Hexagonal FeNiSn2 from first principles

FeNiSn2 was built from FeCoSn2 (P6/mmm; itself made from FeSn by substitution) by replacing Co by Ni.

Method
Quantum ESPRESSO relaxed the cell in PBE, with SPMS 1.0 norm-conserving PBE pseudopotentials, cutoffs of 70 Ry for the orbitals and 280 Ry for the density, and Gaussian smearing of 0.1 eV. That geometry also served for LDA (VASP). A copy was also relaxed with the machine-learned potential MACE-MPA-0.

Computing times, on virtual CPUs of a shared server
Method | k-points | One run
PBE (Quantum ESPRESSO) | 7×7×4 | 3.1 min on 16 CPUs
LDA (VASP) | 7×7×4 | not given
MACE-MPA-0 | n/a | under 1 s on 1 CPU
One run is the wall time to compute the 12-atom cell from scratch, at fixed geometry with those k-points, plus any analysis of its bands, orbitals and charges, which differs between methods.

The density of states is a broadened average over interpolated bands, and can be 20% or more from the value at the Fermi level itself. The spins were started parallel, and another order may lie lower.

Structure
The crystal is hexagonal (P6/mmm). Its primitive cell in POSCAR format:
FeNiSn2
1.0
-2.6577 4.6033 0
-2.6577 -4.6033 0
0 0 8.8105
Fe Ni Sn
3 3 6
Direct
0 0.5 0
0.5 0 0
0.5 0.5 0
0 0.5 0.5
0.5 0 0.5
0.5 0.5 0.5
0 0 0
0.6667 0.3333 0.2545
0.3333 0.6667 0.2545
0 0 0.5
0.6667 0.3333 0.7455
0.3333 0.6667 0.7455

Properties
Property | PBE | MACE-MPA-0 | LDA
Formation energy (eV/atom) | −0.103 | −0.099 | n/a
Spin moment per atom (μB) | 0.52 | n/a | 0.42
Volume per atom (Å³) | 17.96 | 17.66 | n/a
Bulk modulus (GPa) | n/a | 105 | n/a
Density of states within 0.4 eV of E_F (states/eV per atom) | 0.69 | n/a | 0.82

It has no band gap in PBE, and the states at the Fermi level are mainly Fe d and Ni d.

Stability
At 0 K, MACE-MPA-0 finds no imaginary vibration in a supercell of 48 atoms.